Relaxed structures: Co3Al8

One point defect at a time was put into Co3Al8: Al vacancy (site 4 of 4); Co vacancy (next to 11 Al and 1 Co). The perfect cell has 33 atoms. Its lattice was held, and the atoms relaxed.

A neutral Al vacancy (site 4 of 4) in Co3Al8 (C2/m), 33-atom cell, relaxed in LDA (VASP):
32
Lattice="4.1564 5.4358 -0.167 -4.1564 5.4358 0.167 -2.0746 0 9.447" pbc="T T T"
Al 1.631 5.436 0.715
Al -2.456 3.603 0.947
Al -2.456 7.268 0.947
Al -0.73 1.771 1.732
Al -0.73 9.101 1.732
Al -0.766 5.436 1.827
Al 0.907 3.717 2.619
Al 0.907 7.154 2.619
Al -3.103 5.436 2.81
Co 2.766 5.436 3.147
Co -1.579 3.475 3.331
Co -1.579 7.397 3.331
Al 0.184 1.762 4.28
Al 0.184 9.11 4.28
Al -1.001 5.436 4.709
Al -2.187 1.762 5.139
Al -2.187 9.11 5.139
Co -0.423 3.475 6.088
Co -0.423 7.396 6.088
Co -4.768 5.436 6.273
Al 1.101 5.436 6.609
Al -2.909 3.717 6.8
Al -2.909 7.154 6.8
Al -1.237 5.436 7.592
Al -1.273 1.771 7.687
Al -1.273 9.101 7.687
Al 0.453 3.603 8.472
Al 0.453 7.268 8.472
Al -3.633 5.436 8.704
Co -2.038 3.59 9.433
Co -2.038 7.282 9.433
Co -6.195 5.436 9.601

A neutral Co vacancy (next to 11 Al and 1 Co) in Co3Al8 (C2/m), 33-atom cell, relaxed in LDA (VASP):
32
Lattice="4.1564 5.4358 -0.167 -4.1564 5.4358 0.167 -2.0746 0 9.447" pbc="T T T"
Co 0.026 3.584 0.02
Co 0.026 7.288 0.02
Al 1.645 5.436 0.758
Al -2.493 3.633 0.946
Al -2.493 7.238 0.946
Al -0.779 1.798 1.747
Al -0.779 9.073 1.747
Al -0.774 5.436 1.764
Al 0.935 3.606 2.536
Al 0.935 7.265 2.536
Al -3.226 5.436 2.746
Co 2.565 5.436 3.176
Co -1.559 3.646 3.369
Co -1.559 7.226 3.369
Al 0.116 1.79 4.271
Al 0.174 5.436 4.252
Al 0.116 9.082 4.271
Al -2.215 1.833 5.168
Al -2.118 5.436 5.167
Al -2.215 9.039 5.168
Co -0.496 3.493 6.057
Co -0.496 7.379 6.057
Al 1.057 5.436 6.727
Al -2.999 3.643 6.92
Al -2.999 7.229 6.92
Al -1.324 1.785 7.711
Al -1.328 5.436 7.697
Al -1.324 9.086 7.711
Al 0.4 3.613 8.518
Al 0.4 7.258 8.518
Al -3.709 5.436 8.732
Co 2.086 5.436 9.216
